Crystal record: Cd4HgS4Te (Cm)

The starting structure is that of CdS (F-43m), with 1/5 of the Cd replaced by Hg and 1/5 of the S replaced by Te in one ordered arrangement.

How was it computed?
Structure relaxed by HSE06 in our DFT code. Relaxed separately: r2SCAN (our DFT code) and the machine-learned potential PET-MAD-S 1.6.

Computing times, on virtual CPUs of a shared Intel Xeon server
Method | k-points | One run
HSE06 (our DFT code) | 6×6×6 | 2.2 min on 12 CPUs
r2SCAN (our DFT code) | 6×6×6 | 4.2 min on 2 CPUs
r2SCAN+rVV10 (our DFT code) | 6×6×6 | 2.8 min on 2 CPUs
HISS (our DFT code) | 4×4×4 | 2.7 min on 4 CPUs
PET-MAD-S 1.6 | n/a | under 1 s on 1 CPU
One run is the wall time to compute the 10-atom cell from scratch, at fixed geometry with those k-points, plus any analysis of its bands, orbitals and charges, which differs between methods. Semilocal runs correct the energies, forces and stresses of HISS (our DFT code) for a coarse k-mesh, and a single run's time leaves them out.

Spin-orbit coupling is left out of the properties listed below, though the crystal holds Hg and Te. The formation energy's elemental references include the S8 molecule.

Where are the atoms?
data_Cd4HgS4Te
_symmetry_space_group_name_H-M 'Cm'
_symmetry_Int_Tables_number 8
_cell_length_a 14.114
_cell_length_b 4.269
_cell_length_c 10.427
_cell_angle_alpha 90
_cell_angle_beta 119.76
_cell_angle_gamma 90
loop_
_atom_site_label
_atom_site_fract_x
_atom_site_fract_y
_atom_site_fract_z
S1 0.2038 0 0.5641
S2 0.4057 0 0.3545
S3 0.7931 0 0.9438
S4 0.9931 0 0.7332
Cd1 0.1956 0 0.8048
Cd2 0.3951 0 0.5933
Cd3 0.6062 0 0.4255
Cd4 0.8187 0 0.2043
Te1 0.6032 0 0.1535
Hg1 0.9854 0 0.9732

What does the calculation predict?
Property | HSE06 | r2SCAN | PET-MAD-S 1.6
Band gap (eV) | 0.97 | 0.54 | n/a
Formation energy (eV/atom) | −0.641 | −0.656 | −0.660
Volume per atom (Å³) | 27.27 | 27.19 | 27.18
Bulk modulus (GPa) | n/a | n/a | 54

Local-orbital LDA in the program SIESTA disagrees on the band gap, giving 0.10 eV. PBEsol in our DFT code disagrees on the band gap, giving 0.10 eV.

What is known of its stability?
At 0 K, PBEsol in our DFT code finds no imaginary vibration at the zone centre.